Relaxed structures: CaAgCoAs2

Biaxial strain was applied to CaAgCoAs2 in the (001) plane. Positive strain is tensile. The atoms and the rest of the lattice relaxed, so that the only stress is the imposed one.

CaAgCoAs2 (I-4m2), -0.5% biaxial strain in the (001) plane, spin-polarized, relaxed in PBE:
{"group": "I-4m2", "cell": {"a": 4.163, "c": 11.025}, "sites": [["Ag", "2d", 0, 0.5, 0.75], ["As", "4e", 0, 0, 0.3817], ["Ca", "2a", 0, 0, 0], ["Co", "2c", 0, 0.5, 0.25]]}

CaAgCoAs2 (I-4m2), -1% biaxial strain in the (001) plane, spin-polarized, relaxed in PBE:
{"group": "I-4m2", "cell": {"a": 4.142, "c": 11.129}, "sites": [["Ag", "2d", 0, 0.5, 0.75], ["As", "4e", 0, 0, 0.382], ["Ca", "2a", 0, 0, 0], ["Co", "2c", 0, 0.5, 0.25]]}

CaAgCoAs2 (I-4m2), -1.5% biaxial strain in the (001) plane, spin-polarized, relaxed in PBE:
{"group": "I-4m2", "cell": {"a": 4.121, "c": 11.233}, "sites": [["Ag", "2d", 0, 0.5, 0.75], ["As", "4e", 0, 0, 0.3823], ["Ca", "2a", 0, 0, 0], ["Co", "2c", 0, 0.5, 0.25]]}

CaAgCoAs2 (I-4m2), -1.5% biaxial strain in the (001) plane, other dimensions held, spin-polarized, relaxed in PBE:
{"group": "I-4m2", "cell": {"a": 4.121, "c": 10.931}, "sites": [["Ag", "2d", 0, 0.5, 0.75], ["As", "4e", 0, 0, 0.3826], ["Ca", "2a", 0, 0, 0], ["Co", "2c", 0, 0.5, 0.25]]}
